Relaxed structures: Ni8Ge

One point defect at a time was put into Ni8Ge: Ni vacancy (next to 2 Ge and 10 Ni); Ni vacancy (next to 1 Ge and 11 Ni); H interstitial. The perfect cell has 27 atoms. Its lattice was held, and the atoms relaxed.

A neutral Ni vacancy (next to 2 Ge and 10 Ni) in Ni8Ge (I4/mmm), 27-atom cell, spin-polarized, relaxed in r2SCAN:
{"group": "Fmm2", "cell": {"a": 10.471, "b": 10.585, "c": 10.471}, "sites": [["Ge", "4a", 0, 0, 0.0025], ["Ge", "8c", 0, 0.1641, 0.4961], ["Ni", "4a", 0, 0, 0.6659], ["Ni", "8c", 0, 0.1654, 0.1693], ["Ni", "8c", 0, 0.1675, 0.8328], ["Ni", "8d", 0.1653, 0, 0.4972], ["Ni", "8d", 0.1673, 0, 0.1701], ["Ni", "8d", 0.1681, 0, 0.8328], ["Ni", "16e", 0.167, 0.167, 0.6675], ["Ni", "16e", 0.1671, 0.1654, 0.3323], ["Ni", "16e", 0.1675, 0.1662, 0.0009]]}

A neutral Ni vacancy (next to 2 Ge and 10 Ni) in Ni8Ge (I4/mmm), 27-atom cell, spin-polarized, relaxed in PBEsol:
{"group": "Fmm2", "cell": {"a": 10.428, "b": 10.535, "c": 10.428}, "sites": [["Ge", "4a", 0, 0, 0.0021], ["Ge", "8c", 0, 0.1639, 0.4963], ["Ni", "4a", 0, 0, 0.6668], ["Ni", "8c", 0, 0.166, 0.169], ["Ni", "8c", 0, 0.1672, 0.8325], ["Ni", "8d", 0.1652, 0, 0.4977], ["Ni", "8d", 0.1662, 0, 0.1698], ["Ni", "8d", 0.1682, 0, 0.8327], ["Ni", "16e", 0.1664, 0.1656, 0.3325], ["Ni", "16e", 0.1672, 0.1666, 0.6676], ["Ni", "16e", 0.168, 0.1662, 0.0005]]}

A neutral Ni vacancy (next to 1 Ge and 11 Ni) in Ni8Ge (I4/mmm), 27-atom cell, spin-polarized, relaxed in r2SCAN:
{"group": "Imm2", "cell": {"a": 7.404, "b": 10.585, "c": 7.404}, "sites": [["Ge", "2a", 0, 0, 0.9924], ["Ge", "4d", 0, 0.3334, 0.0006], ["Ni", "2a", 0, 0, 0.3397], ["Ni", "4c", 0.1656, 0.5, 0.4985], ["Ni", "4c", 0.169, 0.5, 0.8344], ["Ni", "4c", 0.171, 0.5, 0.1676], ["Ni", "4d", 0, 0.3323, 0.6649], ["Ni", "4d", 0, 0.3339, 0.3351], ["Ni", "8e", 0.1626, 0.1659, 0.5009], ["Ni", "8e", 0.1659, 0.1657, 0.8311], ["Ni", "8e", 0.1669, 0.1664, 0.1682]]}

A neutral Ni vacancy (next to 1 Ge and 11 Ni) in Ni8Ge (I4/mmm), 27-atom cell, spin-polarized, relaxed in PBEsol:
{"group": "Imm2", "cell": {"a": 7.374, "b": 10.535, "c": 7.374}, "sites": [["Ge", "2a", 0, 0, 0.9918], ["Ge", "4d", 0, 0.3334, 0.0006], ["Ni", "2a", 0, 0, 0.3388], ["Ni", "4c", 0.1655, 0.5, 0.499], ["Ni", "4c", 0.1688, 0.5, 0.8333], ["Ni", "4c", 0.1716, 0.5, 0.1675], ["Ni", "4d", 0, 0.3324, 0.6651], ["Ni", "4d", 0, 0.3336, 0.3351], ["Ni", "8e", 0.163, 0.1652, 0.5015], ["Ni", "8e", 0.1663, 0.1654, 0.8311], ["Ni", "8e", 0.1675, 0.1665, 0.1681]]}

A neutral H interstitial in Ni8Ge (I4/mmm), 27-atom cell, spin-polarized, relaxed in r2SCAN:
{"group": "Imm2", "cell": {"a": 7.404, "b": 10.585, "c": 7.404}, "sites": [["Ge", "2b", 0, 0.5, 0.0003], ["Ge", "4d", 0, 0.1668, 0.0002], ["H", "2a", 0, 0, 0.6669], ["Ni", "2b", 0, 0.5, 0.3344], ["Ni", "2b", 0, 0.5, 0.6643], ["Ni", "4c", 0.167, 0, 0.1675], ["Ni", "4c", 0.1687, 0, 0.4966], ["Ni", "4c", 0.1699, 0, 0.8364], ["Ni", "4d", 0, 0.1672, 0.3337], ["Ni", "4d", 0, 0.1694, 0.6652], ["Ni", "8e", 0.1648, 0.333, 0.4999], ["Ni", "8e", 0.1659, 0.3325, 0.1671], ["Ni", "8e", 0.1671, 0.3335, 0.8331]]}

A neutral H interstitial in Ni8Ge (I4/mmm), 27-atom cell, spin-polarized, relaxed in PBEsol:
{"group": "Imm2", "cell": {"a": 7.374, "b": 10.535, "c": 7.374}, "sites": [["Ge", "2b", 0, 0.5, 0.0003], ["Ge", "4d", 0, 0.1671, 0.0006], ["H", "2a", 0, 0, 0.6677], ["Ni", "2b", 0, 0.5, 0.3346], ["Ni", "2b", 0, 0.5, 0.6646], ["Ni", "4c", 0.1674, 0, 0.1676], ["Ni", "4c", 0.1685, 0, 0.4965], ["Ni", "4c", 0.1703, 0, 0.8358], ["Ni", "4d", 0, 0.1671, 0.3337], ["Ni", "4d", 0, 0.1693, 0.6652], ["Ni", "8e", 0.165, 0.333, 0.4999], ["Ni", "8e", 0.1665, 0.3327, 0.1674], ["Ni", "8e", 0.1675, 0.3334, 0.8324]]}
